Relaxed structures from a DFT study of Mn on Zr's site in ZrO2 (P42/nmc)

They can include metastable forms and reference structures, such as a clean host or a free molecule. Learned potentials proposed many of the starting structures, and made any amorphous part.

A periodic cell (MnO40Zr19, charge -3, atomic moments summing to 4.1 μB), relaxed in HSE06:
60
Lattice="3.6008 7.2017 -5.2272 3.6008 7.2017 5.2272 7.2017 -3.6008 -5.2272" pbc="T T T"
O 9.877 2.773 -8.147
O 8.044 4.513 -7.565
Zr 9.952 4.557 -6.668
Zr 6.314 4.478 -6.407
O 9.569 6.368 -5.764
O 6.363 2.601 -5.51
O 9.843 2.798 -5.517
O 6.38 6.346 -5.475
O 13.473 9.78 -5.493
O 11.593 8.053 -4.968
O 8.086 8.247 -5.03
O 8.218 0.904 -4.888
O 7.979 4.495 -4.879
O 4.685 4.451 -4.739
Zr 4.5 2.473 -4.052
Zr 8.058 -1.016 -4.045
Zr 8.154 6.414 -4.042
Zr 8.1 2.698 -3.896
Zr 11.709 9.894 -3.944
Zr 4.58 6.237 -3.783
Zr 11.923 6.31 -3.833
Zr 8.045 9.964 -3.782
O 6.274 -0.983 -3.092
O 9.938 6.387 -3.091
O 6.204 2.739 -2.865
O 9.999 2.66 -2.872
O 6.431 6.165 -2.898
O 9.941 9.85 -2.909
O 6.184 10.046 -2.912
O 2.88 2.863 -2.755
O 4.525 8.084 -2.457
O 8.095 8.128 -2.453
O 4.461 0.808 -2.415
O 8.02 1.033 -2.308
O 8.184 4.363 -2.303
O 11.77 8.106 -2.345
O 4.518 4.827 -2.071
O 8.091 11.378 -2.072
Zr 9.868 8.041 -1.432
Zr 2.699 0.895 -1.298
Zr 6.248 1.032 -1.298
Zr 9.958 4.358 -1.297
Zr 6.392 4.593 -1.328
Mn 6.309 8.094 -1.345
Zr 6.214 11.6 -1.337
Zr 2.695 4.518 -1.18
O 10.239 6.228 -0.539
O 2.613 2.651 -0.26
O 6.324 2.811 -0.258
O 6.258 6.282 -0.15
O 6.351 9.915 -0.157
O 0.91 0.748 0.194
O 8.378 7.911 0.195
O 4.231 8.285 0.191
O 8.21 4.541 0.263
O 4.318 4.547 0.485
Zr 4.504 6.524 1.176
Zr 7.886 6.282 1.4
O 6.125 6.141 2.477
O 4.54 8.188 2.81

A periodic cell (MnO40Zr19, charge +2, atomic moments summing to 1.2 μB), relaxed in HSE06:
60
Lattice="3.6008 7.2017 -5.2272 3.6008 7.2017 5.2272 7.2017 -3.6008 -5.2272" pbc="T T T"
O 9.939 2.793 -8.13
O 8.046 4.451 -7.615
Zr 6.242 4.478 -6.655
Zr 9.763 4.579 -6.425
O 6.154 6.195 -5.551
O 9.866 2.7 -5.478
O 6.369 2.804 -5.495
O 13.552 9.955 -5.517
O 9.818 6.444 -5.407
O 8.069 0.949 -5.019
O 8.171 4.572 -4.969
O 11.892 8.057 -5.033
O 7.914 8.136 -4.864
O 4.664 8.095 -4.7
Zr 4.441 6.145 -4.07
Zr 8.105 -0.812 -3.972
Zr 8.067 2.747 -3.983
Zr 8.07 9.988 -3.984
Zr 4.541 2.621 -3.889
Zr 8.135 6.36 -3.875
Zr 11.692 9.915 -3.905
Zr 11.644 6.394 -3.836
O 2.697 2.66 -2.983
O 9.855 2.668 -2.86
O 6.225 6.48 -2.925
O 6.301 9.817 -2.871
O 9.845 9.849 -2.9
O 6.357 -1.056 -2.813
O 6.32 2.76 -2.838
O 9.915 6.349 -2.802
O 4.526 4.541 -2.461
O 8.057 11.721 -2.477
O 8.067 0.878 -2.431
O 8.071 4.597 -2.394
O 11.737 8.162 -2.404
O 4.5 0.879 -2.256
O 8.111 7.961 -2.196
Mn 6.381 7.9 -1.657
O 4.579 8.058 -1.675
Zr 2.731 4.602 -1.383
Zr 6.264 11.796 -1.412
Zr 6.318 0.926 -1.338
Zr 6.296 4.526 -1.31
Zr 9.836 4.538 -1.33
Zr 2.68 0.906 -1.214
Zr 9.931 8.116 -1.219
O 6.436 6.533 -0.43
O 6.465 9.346 -0.421
O 6.321 2.671 -0.259
O 2.715 2.814 -0.318
O 10.04 6.223 -0.239
O 7.848 11.52 0.124
O 8.042 4.518 0.224
O 4.63 4.596 0.173
O 4.283 8.193 0.414
O 8.592 8.065 0.477
Zr 8.157 6.288 1.319
Zr 4.479 6.351 1.319
O 6.306 6.3 2.239
O 4.48 8.06 2.988

A periodic cell (MnO40Zr19, charge -3, atomic moments summing to 4.2 μB), relaxed in DD-RSH-CAM:
60
Lattice="3.6008 7.2017 -5.2272 3.6008 7.2017 5.2272 7.2017 -3.6008 -5.2272" pbc="T T T"
O 9.866 2.769 -8.164
O 8.059 4.54 -7.538
Zr 9.955 4.548 -6.66
Zr 6.326 4.48 -6.422
O 9.588 6.365 -5.749
O 6.355 2.61 -5.526
O 9.841 2.785 -5.534
O 6.378 6.342 -5.481
O 13.476 9.79 -5.52
O 8.074 8.238 -5.024
O 8.207 0.907 -4.879
O 7.979 4.493 -4.864
O 11.6 8.056 -4.949
O 4.662 4.455 -4.736
Zr 8.06 -1.011 -4.041
Zr 4.492 2.488 -4.049
Zr 8.152 6.405 -4.037
Zr 11.711 9.892 -3.963
Zr 8.097 2.698 -3.889
Zr 4.572 6.241 -3.788
Zr 11.917 6.297 -3.84
Zr 8.06 9.959 -3.783
O 6.283 -0.952 -3.081
O 9.93 6.354 -3.078
O 6.204 2.726 -2.887
O 9.992 2.678 -2.898
O 6.426 6.168 -2.9
O 9.954 9.877 -2.923
O 6.193 10.044 -2.918
O 2.873 2.88 -2.766
O 4.504 8.082 -2.46
O 8.127 8.132 -2.46
O 4.456 0.811 -2.402
O 8.031 1.04 -2.29
O 8.172 4.357 -2.282
O 11.756 8.096 -2.328
O 4.511 4.837 -2.07
O 8.096 11.386 -2.075
Zr 9.872 8.042 -1.417
Mn 6.313 8.091 -1.358
Zr 2.698 0.894 -1.284
Zr 6.249 1.015 -1.31
Zr 9.957 4.372 -1.307
Zr 6.376 4.59 -1.324
Zr 6.229 11.602 -1.336
Zr 2.682 4.513 -1.196
O 10.229 6.23 -0.528
O 2.609 2.654 -0.268
O 6.32 2.798 -0.28
O 6.272 6.271 -0.151
O 6.339 9.922 -0.165
O 0.918 0.756 0.203
O 8.379 7.922 0.204
O 4.226 8.262 0.201
O 8.204 4.535 0.285
O 4.341 4.54 0.482
Zr 4.511 6.504 1.183
Zr 7.896 6.286 1.397
O 6.134 6.132 2.466
O 4.542 8.182 2.824

A periodic cell (MnO40Zr19, charge +2, atomic moments summing to 1.3 μB), relaxed in DD-RSH-CAM:
60
Lattice="3.6008 7.2017 -5.2272 3.6008 7.2017 5.2272 7.2017 -3.6008 -5.2272" pbc="T T T"
O 9.923 2.688 -8.164
O 8.053 4.511 -7.551
Zr 6.194 4.509 -6.641
Zr 9.759 4.62 -6.362
O 9.878 2.688 -5.525
O 6.268 2.787 -5.547
O 6.22 6.241 -5.531
O 9.75 6.451 -5.456
O 13.479 9.895 -5.537
O 8.018 0.992 -5.022
O 4.36 4.483 -5.036
O 11.825 7.998 -5.008
O 8.156 4.55 -4.917
O 7.919 8.162 -4.833
Zr 8.069 -0.779 -4.05
Zr 4.482 6.273 -3.995
Zr 11.742 9.833 -3.97
Zr 8.119 9.997 -3.977
Zr 8.092 2.75 -3.943
Zr 4.521 2.791 -3.944
Zr 8.164 6.358 -3.879
Zr 11.723 6.269 -3.832
O 9.905 9.867 -2.956
O 6.297 2.569 -2.943
O 2.77 2.735 -2.899
O 9.859 2.811 -2.9
O 6.302 6.529 -2.891
O 6.229 9.619 -2.886
O 6.398 -1.097 -2.836
O 9.933 6.351 -2.844
O 8.149 0.826 -2.417
O 4.617 4.556 -2.441
O 11.763 8.138 -2.403
O 7.968 11.577 -2.428
O 8.055 4.587 -2.333
O 4.49 0.715 -2.245
O 8.149 8.067 -2.15
O 4.528 7.929 -2.014
Mn 6.412 8.075 -1.674
Zr 6.338 0.95 -1.378
Zr 2.781 4.586 -1.416
Zr 9.892 4.479 -1.326
Zr 10.011 8.13 -1.302
Zr 6.269 11.511 -1.254
Zr 2.728 0.93 -1.169
Zr 6.34 4.669 -1.224
O 6.456 6.616 -0.375
O 6.472 9.588 -0.365
O 6.291 2.696 -0.323
O 2.699 2.841 -0.27
O 10.033 6.264 -0.275
O 4.63 4.619 0.197
O 8.032 4.505 0.276
O 0.988 0.909 0.404
O 4.151 8.172 0.43
O 8.448 8.048 0.457
Zr 4.4 6.396 1.301
Zr 8.078 6.167 1.452
O 6.219 6.157 2.258
O 4.553 8.12 2.974
